Magnetic moments of SrPdCoBi2 (P21/m)

The starting structure is that of SrPd2Bi2 (P21/m), with the Pd on one of its sites replaced by Co.

VASP relaxed the atoms and the lattice in PBE, with PBE PAW potentials (Co, Sr_sv, Pd, Bi), a 520 eV cutoff, Gaussian smearing of 0.1 eV and 6×6×3 k-points along the computed cell's own vectors. The spins are collinear and spin–orbit coupling is left out, so no moment has an orbital part. An atom's moment is the part within a sphere round it, so the atoms' moments needn't add up to the cell's. In a test, such moments on V to Ni lay typically 0.2 to 0.4 μB from measured ordered moments. In a test, a search of spin orders like the one below ended with antiparallel spins for three in four known antiferromagnets, and with parallel ones for seven in eight ferromagnets.

Computing times, on virtual CPUs of a shared Intel Xeon server
Method | k-points | Work | Runs | Total CPU time
PBE (VASP) | 6×6×3 | 1 cell of 10 atoms, relaxed | 7 | 3.8 h
A total includes any relaxation, mostly from another method's geometry, and further runs for band edges, spin states, other properties or references, whose cells and meshes can differ.

The PBE formation energy is against the pure elements, each relaxed by the same method, and has no fitted corrections. In a test on known compounds, such values lay typically 0.05 eV per atom from measured enthalpies, and over 0.18 in one case of ten. It doesn't show whether the crystal is stable against other compounds.

The crystal is monoclinic, P21/m (No. 11), with a = 4.832 Å, b = 4.474 Å, c = 11.536 Å, β = 93.8°. These and the sites are of the conventional cell, and the computed one has 10 atoms.

Element | Site | Position | Spin moment in PBE (μB)
Co | 2e | 0.6287, 3/4, 0.0009 | 1.49
Sr | 2e | 0.7094, 1/4, 0.2392 | 0.00
Pd | 2e | 0.2327, 3/4, 0.3526 | 0.00
Bi | 2e | 0.1707, 3/4, 0.1107 | −0.01
Bi | 2e | 0.2494, 1/4, 0.5043 | 0.00

Property | Method and value
Net spin moment of the 10-atom cell | PBE gives 2.98 μB
Formation energy | PBE gives −0.323 eV/atom
Volume | PBE gives 24.88 Å³ per atom

In PBE the state given has parallel spins, and no gap or one of under 0.1 eV. Its spins started with sizes of 2.5 μB on Co. The crystal was first relaxed from a start with parallel spins, and two other patterns of signs were then tried at that geometry. The first state is the one given. The nearest other had antiparallel spins that cancel, and lay 4 meV per atom of Co above it. So small a difference leaves the true order open. The relaxation kept the symmetry of the atoms and their starting spins. Any distortions of under 0.02 Å were then averaged out.